Monoclinic PdBrCl from first principles

PdBrCl was built from PdBr2 (C2/c) by making a 1 + 1 superlattice of Br and Cl (100) planes.

The geometry is from rev-vdW-DF2 (Quantum ESPRESSO, 50 Ry cutoff) under symmetry constraints. Single-point runs followed with the hybrid HSE06@PBE (GPAW), GLLB-SC (GPAW) and PBE+rVV10L (VASP).

Computing times, on virtual CPUs of a shared server
Method | k-points | One run
rev-vdW-DF2 (Quantum ESPRESSO) | 7×4×7 | not given
PBE+rVV10L (VASP) | 7×4×7 | not given
GLLB-SC (GPAW) | 7×4×7 | 5.3 min on 2 CPUs
HSE06@PBE (GPAW) | 4×2×4 | 5.4 min on 2 CPUs
One run is the wall time to compute the 6-atom cell from scratch, at fixed geometry with those k-points, plus any analysis of its bands, orbitals and charges, which differs between methods.

The formation energy's elemental references include the Br2 molecule.

{"space_group": "Cc (No. 9)", "abc_angstrom": [12.393, 3.872, 6.486], "angles": [90, 101.96, 90], "sites": [["Cl", "4a", 0.3675, 0.1686, 0.6974], ["Br", "4a", 0.1358, 0.3179, 0.3038], ["Pd", "4a", 0.4967, 0.0005, 0.9988]]}

Pd has 2 Br at 2.44 and 2 Cl at 2.35 Å.

Property | Method and value
Band gap (eV) | rev-vdW-DF2 gives 0.57, HSE06@PBE gives 1.96, GLLB-SC gives 1.50, PBE+rVV10L gives 0.59
Formation energy (eV/atom) | rev-vdW-DF2 gives −0.530
Volume per atom (Å³) | rev-vdW-DF2 gives 25.37
Harmonic-mean electron mass (m_e) | GLLB-SC gives 0.717, PBE+rVV10L gives 0.660
Harmonic-mean hole mass (m_e) | GLLB-SC gives 1.91, PBE+rVV10L gives 1.84

In rev-vdW-DF2 the gap is indirect; the valence edge is mainly Pd d and Br p. Local-orbital LDA in the program SIESTA disagrees on the volume per atom, giving 22.55 Å³.

At 0 K, local-orbital LDA in the program SIESTA finds no imaginary vibration at the zone centre.